Relaxed structures: BaRh2Sb

Films of BaRh2Sb with (10-10) faces were cut to different thicknesses. Each has the bulk's composition, and bare surfaces. Indices refer to the conventional cell of the ordered crystal (R-3m). The in-plane lattice was held at the bulk's, and all atoms relaxed.

The (10-10) surface of BaRh2Sb (R-3m), 3.9 Å film, relaxed in r2SCAN:
12
Lattice="4.5207 0 0 0 16.7683 0 0 0 15.5867" pbc="T T F"
Ba 2.26 10.98 5.759
Sb 2.26 0.96 6.361
Rh 2.26 8.442 7.418
Rh 2.26 15.393 7.519
Rh 0 1.264 7.728
Ba 0 5.589 7.793
Sb 0 13.974 7.793
Rh 0 9.915 7.859
Rh 2.26 12.554 8.068
Rh 2.26 2.737 8.168
Sb 2.26 10.219 9.226
Ba 2.26 0.199 9.828

The (10-10) surface of BaRh2Sb (R-3m), 3.9 Å film, relaxed in PBEsol:
12
Lattice="4.4803 0 0 0 16.5081 0 0 0 15.5867" pbc="T T F"
Ba 2.24 10.672 5.788
Sb 2.24 0.919 6.317
Rh 2.24 8.286 7.492
Rh 2.24 15.172 7.562
Rh 0 1.189 7.689
Ba 0 5.503 7.793
Sb 0 13.757 7.793
Rh 0 9.817 7.898
Rh 2.24 12.342 8.024
Rh 2.24 2.72 8.094
Sb 2.24 10.086 9.27
Ba 2.24 0.334 9.799

The (10-10) surface of BaRh2Sb (R-3m), 3.9 Å film, relaxed in r2SCAN+rVV10:
12
Lattice="4.5012 0 0 0 16.6045 0 0 0 15.5867" pbc="T T F"
Ba 2.251 10.888 5.768
Sb 2.251 0.968 6.341
Rh 2.251 8.356 7.414
Rh 2.251 15.25 7.501
Rh 0 1.227 7.716
Ba 0 5.535 7.793
Sb 0 13.837 7.793
Rh 0 9.843 7.87
Rh 2.251 12.424 8.085
Rh 2.251 2.713 8.173
Sb 2.251 10.102 9.246
Ba 2.251 0.182 9.818

The (10-10) surface of BaRh2Sb (R-3m), 5.2 Å film, relaxed in r2SCAN:
16
Lattice="4.5207 0 0 0 16.7683 0 0 0 16.88" pbc="T T F"
Ba 0 5.142 6.479
Sb 2.26 2.416 6.721
Ba 2.26 12.376 7.021
Rh 2.26 16.743 7.44
Rh 0 7.957 7.833
Rh 2.26 8.967 7.824
Rh 0 1.8 7.98
Sb 0 15.728 7.967
Rh 2.26 3.79 8.9
Sb 2.26 6.629 8.913
Rh 2.26 14.4 9.047
Rh 0 13.391 9.056
Rh 0 5.615 9.44
Ba 0 9.981 9.859
Sb 0 3.173 10.159
Ba 2.26 0.447 10.401

The (10-10) surface of BaRh2Sb (R-3m), 5.2 Å film, relaxed in PBEsol:
16
Lattice="4.4803 0 0 0 16.5081 0 0 0 16.88" pbc="T T F"
Ba 0 5.119 6.569
Sb 2.24 2.444 6.707
Ba 2.24 12.059 6.971
Rh 2.24 16.506 7.365
Rh 2.24 8.883 7.933
Sb 0 15.471 7.875
Rh 0 1.771 7.951
Rh 0 7.856 7.969
Rh 2.24 3.731 8.929
Rh 0 13.128 8.948
Rh 2.24 14.155 8.911
Sb 2.24 6.539 9.005
Rh 0 5.505 9.516
Ba 0 9.952 9.909
Sb 0 3.059 10.173
Ba 2.24 0.384 10.311

The (10-10) surface of BaRh2Sb (R-3m), 5.2 Å film, relaxed in r2SCAN+rVV10:
16
Lattice="4.5012 0 0 0 16.6045 0 0 0 16.88" pbc="T T F"
Ba 0 5.105 6.468
Sb 2.251 2.395 6.719
Ba 2.251 12.258 7.012
Rh 2.251 16.565 7.44
Rh 0 7.894 7.809
Rh 2.251 8.92 7.805
Rh 0 1.776 7.982
Sb 0 15.553 7.982
Rh 2.251 3.759 8.898
Sb 2.251 6.587 8.898
Rh 0 13.22 9.075
Rh 2.251 14.246 9.071
Rh 0 5.575 9.44
Ba 0 9.881 9.868
Sb 0 3.14 10.161
Ba 2.251 0.43 10.412

The (10-10) surface of BaRh2Sb (R-3m), 6.5 Å film, relaxed in r2SCAN:
20
Lattice="4.5207 0 0 0 16.7683 0 0 0 18.1734" pbc="T T F"
Sb 2.26 2.599 6.432
Rh 2.26 8.243 6.576
Ba 2.26 11.179 6.554
Rh 2.26 14.239 6.876
Ba 0 5.641 7.445
Rh 0 2.339 7.624
Rh 0 8.816 7.665
Sb 0 13.747 8.056
Rh 2.26 3.526 8.828
Ba 2.26 0 9.087
Sb 2.26 8.384 9.087
Rh 2.26 13.243 9.345
Sb 0 3.022 10.117
Rh 0 7.952 10.509
Rh 0 14.429 10.549
Ba 0 11.127 10.729
Rh 2.26 2.529 11.297
Ba 2.26 5.589 11.619
Rh 2.26 8.526 11.597
Sb 2.26 14.169 11.741

The (10-10) surface of BaRh2Sb (R-3m), 6.5 Å film, relaxed in PBEsol:
20
Lattice="4.4803 0 0 0 16.5081 0 0 0 18.1734" pbc="T T F"
Sb 2.24 2.536 6.42
Rh 2.24 8.117 6.581
Ba 2.24 10.995 6.56
Rh 2.24 13.969 6.898
Ba 0 5.567 7.475
Rh 0 2.277 7.622
Rh 0 8.701 7.699
Sb 0 13.517 8.078
Rh 2.24 3.5 8.795
Ba 2.24 0 9.087
Sb 2.24 8.254 9.087
Rh 2.24 13.008 9.378
Sb 0 2.991 10.095
Rh 0 7.807 10.474
Rh 0 14.231 10.551
Ba 0 10.941 10.699
Rh 2.24 2.539 11.275
Ba 2.24 5.513 11.613
Rh 2.24 8.391 11.592
Sb 2.24 13.972 11.754

The (10-10) surface of BaRh2Sb (R-3m), 6.5 Å film, relaxed in r2SCAN+rVV10:
20
Lattice="4.5012 0 0 0 16.6045 0 0 0 18.1734" pbc="T T F"
Sb 2.251 2.577 6.431
Rh 2.251 8.157 6.578
Ba 2.251 11.083 6.553
Rh 2.251 14.142 6.875
Ba 0 5.586 7.458
Rh 0 2.299 7.631
Rh 0 8.745 7.672
Sb 0 13.629 8.05
Rh 2.251 3.491 8.834
Ba 2.251 0 9.087
Sb 2.251 8.302 9.087
Rh 2.251 13.114 9.339
Sb 0 2.976 10.123
Rh 0 7.86 10.501
Rh 0 14.306 10.542
Ba 0 11.018 10.715
Rh 2.251 2.463 11.298
Ba 2.251 5.522 11.62
Rh 2.251 8.448 11.595
Sb 2.251 14.028 11.742

The (10-10) surface of BaRh2Sb (R-3m), 7.8 Å film, relaxed in r2SCAN:
24
Lattice="4.5207 0 0 0 16.7683 0 0 0 19.4667" pbc="T T F"
Ba 0 5.858 6.574
Rh 2.26 14.257 6.609
Ba 2.26 11.245 6.689
Sb 2.26 3.191 6.924
Rh 2.26 8.479 6.932
Sb 0 14.002 7.793
Rh 0 8.584 8.049
Rh 0 2.944 8.1
Ba 2.26 0.132 8.869
Sb 2.26 7.192 9.08
Rh 2.26 4.59 9.22
Rh 2.26 13.403 9.152
Rh 0 6.589 10.246
Rh 0 14.544 10.315
Sb 0 3.987 10.386
Ba 0 11.047 10.598
Rh 2.26 2.595 11.418
Rh 2.26 8.235 11.367
Sb 2.26 13.945 11.673
Rh 0 2.7 12.535
Sb 0 7.988 12.543
Ba 0 16.702 12.778
Ba 2.26 5.321 12.892
Rh 0 13.69 12.858

The (10-10) surface of BaRh2Sb (R-3m), 7.8 Å film, relaxed in PBEsol:
24
Lattice="4.4803 0 0 0 16.5081 0 0 0 19.4667" pbc="T T F"
Rh 2.24 13.981 6.606
Ba 0 5.754 6.651
Ba 2.24 11.07 6.684
Sb 2.24 3.119 6.936
Rh 2.24 8.375 6.926
Sb 0 13.792 7.804
Rh 0 2.866 8.121
Rh 0 8.481 8.078
Ba 2.24 0.135 8.937
Sb 2.24 7.096 9.069
Rh 2.24 4.509 9.22
Rh 2.24 13.179 9.156
Rh 0 6.496 10.246
Rh 0 14.335 10.311
Sb 0 3.909 10.397
Ba 0 10.87 10.53
Rh 2.24 8.14 11.346
Rh 2.24 2.525 11.389
Sb 2.24 13.721 11.662
Rh 0 2.63 12.541
Sb 0 7.887 12.531
Ba 2.24 5.251 12.816
Ba 0 16.444 12.783
Rh 0 13.532 12.861

The (10-10) surface of BaRh2Sb (R-3m), 7.8 Å film, relaxed in r2SCAN+rVV10:
24
Lattice="4.5012 0 0 0 16.6045 0 0 0 19.4667" pbc="T T F"
Ba 0 5.806 6.576
Rh 2.251 14.176 6.615
Ba 2.251 11.159 6.689
Sb 2.251 3.158 6.921
Rh 2.251 8.409 6.922
Sb 0 13.897 7.797
Rh 0 2.898 8.107
Rh 0 8.521 8.054
Ba 2.251 0.148 8.905
Sb 2.251 7.135 9.077
Rh 2.251 13.274 9.143
Rh 2.251 4.54 9.222
Rh 0 6.529 10.245
Rh 0 14.4 10.324
Sb 0 3.934 10.39
Ba 0 10.922 10.562
Rh 2.251 2.548 11.413
Rh 2.251 8.171 11.36
Sb 2.251 13.778 11.67
Rh 0 2.661 12.545
Sb 0 7.911 12.545
Ba 0 16.515 12.777
Ba 2.251 5.264 12.89
Rh 0 13.498 12.852
